Relaxed structures: Fe2CoNi

A uniaxial stress strained Fe2CoNi along [010]. Positive strain is tensile. Indices refer to the conventional cell of the ordered crystal (P2/m). The atoms and the rest of the lattice relaxed, so that the only stress is the imposed one.

Fe2CoNi (P2/m), spin-polarized, relaxed in PBEsol (VASP):
{"group": "P2/m", "cell": {"a": 2.41, "b": 3.93, "c": 4.657, "beta": 99.79}, "sites": [["Co", "1g", 0.5, 0, 0.5], ["Fe", "2n", 0.2632, 0.5, 0.748], ["Ni", "1a", 0, 0, 0]]}

Fe2CoNi (P2/m), -2% uniaxial strain along [010], spin-polarized, relaxed in PBEsol (VASP):
{"group": "P2/m", "cell": {"a": 2.414, "b": 3.852, "c": 4.79, "beta": 102.44}, "sites": [["Co", "1g", 0.5, 0, 0.5], ["Fe", "2n", 0.2685, 0.5, 0.7474], ["Ni", "1a", 0, 0, 0]]}

Fe2CoNi (P2/m), -1% uniaxial strain along [010], spin-polarized, relaxed in PBEsol (VASP):
{"group": "P2/m", "cell": {"a": 2.412, "b": 3.891, "c": 4.716, "beta": 100.97}, "sites": [["Co", "1g", 0.5, 0, 0.5], ["Fe", "2n", 0.2655, 0.5, 0.7477], ["Ni", "1a", 0, 0, 0]]}

Fe2CoNi (P2/m), +1% uniaxial strain along [010], spin-polarized, relaxed in PBEsol (VASP):
{"group": "P2/m", "cell": {"a": 2.408, "b": 3.97, "c": 4.612, "beta": 98.92}, "sites": [["Co", "1g", 0.5, 0, 0.5], ["Fe", "2n", 0.2613, 0.5, 0.7482], ["Ni", "1a", 0, 0, 0]]}

Fe2CoNi (P2/m), +2% uniaxial strain along [010], spin-polarized, relaxed in PBEsol (VASP):
{"group": "P2/m", "cell": {"a": 2.405, "b": 4.009, "c": 4.576, "beta": 98.26}, "sites": [["Co", "1g", 0.5, 0, 0.5], ["Fe", "2n", 0.2601, 0.5, 0.7484], ["Ni", "1a", 0, 0, 0]]}

Fe2CoNi (P2/m), +2% uniaxial strain along [010], other dimensions held, spin-polarized, relaxed in PBEsol (VASP):
{"group": "P2/m", "cell": {"a": 2.41, "b": 4.009, "c": 4.656, "beta": 99.79}, "sites": [["Co", "1g", 0.5, 0, 0.5], ["Fe", "2n", 0.2632, 0.5, 0.748], ["Ni", "1a", 0, 0, 0]]}
